Relaxed structures: AgC4N3

In AgC4N3, one C atom in 32 (site 3 of 3) was replaced by B, Ge or As. All runs used one cell of 64 atoms, in which the atoms and the lattice relaxed.

AgC4N3 (Ima2), relaxed in r2SCAN+D3(BJ):
{"group": "Ima2", "cell": {"a": 7.853, "b": 9.578, "c": 6.375}, "sites": [["Ag", "4b", 0.25, 0.1386, 0.9928], ["C", "4b", 0.25, 0.5529, 0.068], ["C", "4b", 0.25, 0.6246, 0.8775], ["C", "8c", 0.0953, 0.6595, 0.784], ["N", "4b", 0.25, 0.0049, 0.7276], ["N", "8c", 0.0356, 0.1886, 0.2113]]}

B substituting for C (site 3 of 3) in AgC4N3 (Ima2), 1 in 32, spin-polarized, relaxed in r2SCAN+D3(BJ):
64
Lattice="-8.0346 0.0717 -6.4772 -7.7039 0.0029 6.057 0.1214 9.6775 6.2103" pbc="T T T"
C -6.038 0.495 -3.626
C -5.931 1.234 -2.447
C -4.664 1.577 -1.987
N -11.318 2.005 -1.891
C -7.096 1.632 -1.785
N -3.578 1.855 -1.669
N -6.029 5.049 -1.53
N -8.089 1.96 -1.277
C -9.872 5.478 -0.991
C -5.927 4.443 -0.548
Ag -10.261 1.254 -0.243
Ag -2.096 1.555 0.117
C -9.837 6.018 0.295
C -13.769 3.761 0.454
C -5.821 3.692 0.626
C -11.032 6.348 0.941
C -8.622 6.27 0.932
C -12.531 3.401 0.979
C -4.561 3.317 1.074
N -9.845 9.584 1.176
C -6.99 3.309 1.292
N -9.778 0.049 1.392
N -3.484 2.996 1.389
N -11.486 3.092 1.384
N -7.616 6.504 1.464
N -12.025 6.637 1.467
N -6.011 9.572 1.598
N -7.98 3.003 1.812
N -4.181 6.695 1.79
N -0.213 3.102 2.062
C -9.781 9.105 2.231
C -5.948 0.487 2.634
Ag -13.805 6.266 2.776
Ag -9.858 3.407 2.924
Ag -6.001 6.212 2.982
Ag -1.954 2.986 3.341
C -9.738 8.495 3.484
C -5.842 1.253 3.797
C -10.937 8.181 4.122
C -8.517 8.215 4.092
B -4.494 1.65 4.257
C -7.021 1.636 4.433
N -9.797 4.951 4.447
N -1.885 5.005 4.396
C -3.054 8.225 4.432
N -11.948 7.914 4.628
N -7.492 7.966 4.58
N -5.9 4.996 4.741
N -8.005 1.976 4.949
N -4.073 7.951 4.913
C -9.723 5.45 5.491
C -5.81 4.409 5.735
Ag -13.694 8.42 5.887
Ag -5.907 8.327 6.117
C -9.669 6.082 6.734
C -8.438 6.364 7.317
C -10.867 6.417 7.366
C -6.915 3.369 7.598
N -7.394 6.614 7.765
N -5.881 9.548 7.865
C -9.593 9.204 8.634
C -9.553 8.556 9.865
C -8.33 8.237 10.446
N -7.296 7.959 10.898

B substituting for C (site 3 of 3) in AgC4N3 (Ima2), 1 in 32, spin-polarized, relaxed in rVV10:
64
Lattice="-8.1067 0.0675 -6.5559 -7.7386 0.0128 6.0881 0.1362 9.7751 6.2761" pbc="T T T"
C -6.092 0.509 -3.668
C -5.977 1.251 -2.482
C -4.7 1.586 -2.02
N -11.403 2.011 -1.933
C -7.145 1.661 -1.812
N -3.602 1.861 -1.702
N -6.084 5.091 -1.55
N -8.141 1.998 -1.296
C -9.944 5.553 -1.025
C -5.979 4.477 -0.563
Ag -10.346 1.234 -0.279
Ag -2.118 1.541 0.116
C -9.906 6.082 0.274
C -13.85 3.797 0.416
C -5.865 3.721 0.617
C -8.686 6.32 0.924
C -11.106 6.415 0.928
C -12.605 3.445 0.952
C -4.594 3.347 1.061
N -9.915 9.638 1.157
C -7.036 3.33 1.292
N -9.828 0.045 1.372
N -3.503 3.029 1.366
N -11.552 3.141 1.367
N -7.676 6.547 1.471
N -12.104 6.709 1.463
N -6.054 9.677 1.615
N -8.032 3.019 1.819
N -4.202 6.765 1.812
N -0.204 3.126 2.079
C -9.844 9.169 2.227
C -5.979 0.51 2.64
Ag -13.905 6.3 2.762
Ag -9.924 3.478 2.93
Ag -6.044 6.239 2.983
Ag -1.963 3.047 3.372
C -9.796 8.569 3.493
C -5.866 1.269 3.817
C -11.001 8.253 4.14
C -8.569 8.305 4.114
B -4.509 1.657 4.289
N -1.891 5.094 4.427
C -7.047 1.656 4.462
N -9.844 5.027 4.464
C -3.061 8.313 4.473
N -7.536 8.065 4.613
N -12.019 7.985 4.652
N -5.924 5.032 4.761
N -8.037 1.999 4.986
N -4.089 8.038 4.958
C -9.769 5.523 5.52
C -5.823 4.445 5.764
Ag -13.776 8.558 5.904
Ag -5.943 8.474 6.148
C -9.713 6.151 6.775
C -8.478 6.427 7.371
C -10.916 6.49 7.413
C -6.931 3.405 7.645
N -7.43 6.678 7.833
N -5.906 9.67 7.925
C -9.625 9.298 8.69
C -9.586 8.653 9.934
C -8.359 8.342 10.53
N -7.321 8.067 10.996

Ge substituting for C (site 3 of 3) in AgC4N3 (Ima2), 1 in 32, relaxed in r2SCAN+D3(BJ):
64
Lattice="-8.0145 0.1465 -6.3921 -7.8673 0.088 6.205 -0.0727 9.6171 6.2504" pbc="T T T"
N -9.918 0.208 -4.697
C -6.054 0.52 -3.556
C -6.053 1.262 -2.381
C -4.832 1.607 -1.807
C -7.26 1.656 -1.801
N -11.315 2.171 -1.619
Ge -12.85 1.463 -1.529
N -5.989 4.972 -1.533
N -3.8 1.898 -1.362
N -8.27 1.993 -1.337
C -9.924 5.523 -0.807
C -5.98 4.426 -0.511
Ag -10.32 1.303 -0.002
Ag -2.19 1.434 0.11
C -9.945 6.11 0.461
C -6.001 3.744 0.707
C -11.164 6.43 1.062
C -8.747 6.384 1.124
C -12.8 3.478 1.225
C -4.797 3.35 1.292
C -7.244 3.451 1.272
N -12.183 6.711 1.543
N -9.767 0.189 1.658
N -3.763 3.024 1.712
N -11.797 3.214 1.745
N -8.306 3.234 1.687
N -7.749 6.622 1.667
N -6.107 9.508 1.721
N -4.249 6.723 1.84
N -0.361 3.026 1.884
C -6.258 0.674 2.544
C -9.921 9.212 2.534
Ag -13.899 6.298 2.942
Ag -10.036 3.651 3.046
Ag -6.053 6.22 3.047
Ag -2.086 3.001 3.327
C -6.359 1.406 3.709
C -9.894 8.47 3.715
C -7.55 1.782 4.279
C -11.11 8.105 4.268
C -8.678 8.162 4.33
N -1.892 4.929 4.513
C -3.101 8.169 4.531
N -9.993 5.029 4.688
N -12.167 7.838 4.68
N -8.513 2.173 4.812
N -6.001 5.009 4.813
N -7.651 7.908 4.806
N -15.496 8.176 4.797
N -4.144 7.922 4.977
C -9.935 5.517 5.738
C -5.984 4.383 5.787
Ag -13.623 8.837 5.984
Ag -5.929 8.337 6.196
C -5.986 3.61 6.956
C -9.888 6.147 6.983
C -7.208 3.337 7.585
C -8.653 6.414 7.571
C -11.09 6.507 7.592
N -6.147 9.694 7.813
N -7.603 6.642 8.015
C -9.777 9.249 8.922
C -9.747 8.572 10.139
C -8.524 8.27 10.735

As substituting for C (site 3 of 3) in AgC4N3 (Ima2), 1 in 32, spin-polarized, relaxed in r2SCAN+D3(BJ):
64
Lattice="-7.9287 0.1682 -6.2706 -7.9261 0.0672 6.2667 -0.1445 9.684 6.189" pbc="T T T"
N -9.847 0.197 -4.608
C -5.891 0.347 -3.446
C -5.896 1.225 -2.364
C -7.105 1.635 -1.813
C -4.683 1.646 -1.827
N -11.254 1.866 -1.549
N -6.023 5.137 -1.495
N -8.124 1.985 -1.379
N -3.653 1.998 -1.418
As -12.81 1.515 -0.957
C -10.035 5.497 -0.688
C -6.028 4.535 -0.506
Ag -9.828 1.47 0.05
Ag -2.06 1.41 0.064
C -10.034 6.139 0.555
C -6.036 3.783 0.67
C -11.235 6.532 1.144
C -7.262 3.43 1.23
C -4.823 3.375 1.221
C -8.826 6.38 1.214
C -12.848 3.645 1.45
N -5.786 0.28 1.635
N -3.789 3.035 1.625
N -8.314 3.15 1.639
N -12.239 6.875 1.619
N -9.851 0.229 1.766
N -7.818 6.585 1.752
N -4.275 6.552 1.848
N -0.458 3.115 1.934
N -11.806 3.346 1.867
N -6.019 9.29 1.853
C -9.963 9.292 2.579
C -5.988 0.785 2.665
Ag -9.95 3.588 3.142
Ag -6.082 6.246 3.111
Ag -13.915 6.479 3.064
Ag -2.279 2.868 3.28
C -9.947 8.579 3.777
C -6.194 1.364 3.896
C -7.445 1.72 4.342
C -11.155 8.222 4.361
C -8.732 8.289 4.4
N -2.1 4.821 4.538
C -3.294 8.211 4.456
N -9.919 5.085 4.707
N -8.456 2.088 4.801
N -12.185 7.935 4.82
N -6.141 5.116 4.936
N -4.34 7.94 4.882
N -7.711 8.054 4.899
N -15.681 8.205 4.96
C -9.925 5.569 5.76
C -6.15 4.536 5.939
Ag -13.821 8.525 6.159
Ag -5.998 8.478 6.301
C -9.938 6.19 7.01
C -6.145 3.817 7.14
C -11.161 6.424 7.638
C -8.732 6.566 7.596
C -7.359 3.467 7.738
N -7.705 6.89 8.037
C -9.99 9.328 8.955
C -9.994 8.618 10.153
C -8.782 8.298 10.763
